Relaxed structures: Mg5ZnO6

Films of Mg5ZnO6 with (10-10) faces were cut to different thicknesses. Each has the bulk's composition, and bare surfaces. Indices refer to the conventional cell of the ordered crystal (P31m). On the hexagonal axes of the simpler crystal in which Mg and Zn aren't told apart, (10-10) is of the type {11-20}. The in-plane lattice was held at the bulk's, and all atoms relaxed.

The (10-10) surface of Mg5ZnO6 (P31m), 5.0 Å film, relaxed in PBE (VASP):
12
Lattice="5.7185 0 0 0 5.1651 0 0 0 16.337" pbc="T T F"
O 4.772 1.951 6.549
O 0.95 4.527 6.503
Mg 4.88 0.049 6.649
Mg 0.842 2.619 6.649
O 1.902 1.976 8.169
Mg 3.797 2.534 8.169
O 3.831 4.538 8.169
Zn 1.894 5.106 8.169
Mg 4.88 0.049 9.688
Mg 0.842 2.619 9.689
O 4.772 1.951 9.788
O 0.95 4.527 9.834

The (10-10) surface of Mg5ZnO6 (P31m), 9.9 Å film, relaxed in PBE (VASP):
24
Lattice="5.7185 0 0 0 5.1651 0 0 0 21.2894" pbc="T T F"
O 0.953 4.534 6.494
O 4.782 1.958 6.55
Mg 4.892 0.061 6.671
Mg 0.844 2.633 6.664
Mg 3.8 2.547 8.137
Zn 1.906 5.126 8.118
O 1.904 1.988 8.166
O 3.832 4.548 8.164
O 4.753 1.978 9.814
Mg 0.945 2.545 9.826
O 0.94 4.551 9.825
Mg 4.759 5.143 9.834
O 1.894 1.978 11.476
Mg 3.805 2.545 11.463
O 3.799 4.551 11.464
Mg 1.9 5.143 11.456
O 4.763 1.988 13.124
O 0.973 4.548 13.126
Mg 0.94 2.547 13.152
Zn 4.765 5.126 13.171
Mg 2.033 0.061 14.619
Mg 3.703 2.633 14.625
O 1.923 1.958 14.739
O 3.812 4.534 14.795

The (10-10) surface of Mg5ZnO6 (P31m), 14.9 Å film, relaxed in PBE (VASP):
36
Lattice="5.7185 0 0 0 5.1651 0 0 0 26.2418" pbc="T T F"
O 4.785 1.962 6.548
O 0.956 4.538 6.491
Mg 4.895 0.065 6.666
Mg 0.847 2.637 6.661
Mg 3.803 2.551 8.135
Zn 1.907 5.13 8.116
O 1.908 1.991 8.162
O 3.834 4.551 8.158
O 4.756 1.983 9.813
Mg 0.949 2.549 9.822
O 0.944 4.555 9.826
Mg 4.762 5.147 9.826
O 1.9 1.979 11.47
Mg 3.808 2.549 11.469
O 3.797 4.552 11.453
Mg 1.9 5.145 11.465
O 4.759 1.995 13.121
Mg 0.945 2.549 13.121
O 0.969 4.553 13.121
Zn 4.761 5.135 13.121
O 1.9 1.979 14.772
Mg 3.808 2.549 14.773
O 3.797 4.552 14.789
Mg 1.9 5.145 14.777
O 4.756 1.983 16.428
Mg 0.949 2.549 16.42
O 0.944 4.555 16.416
Mg 4.762 5.147 16.416
O 1.908 1.991 18.08
Mg 3.803 2.551 18.106
O 3.834 4.551 18.083
Zn 1.907 5.13 18.125
Mg 4.895 0.065 19.576
Mg 0.847 2.637 19.58
O 4.785 1.962 19.694
O 0.956 4.538 19.75
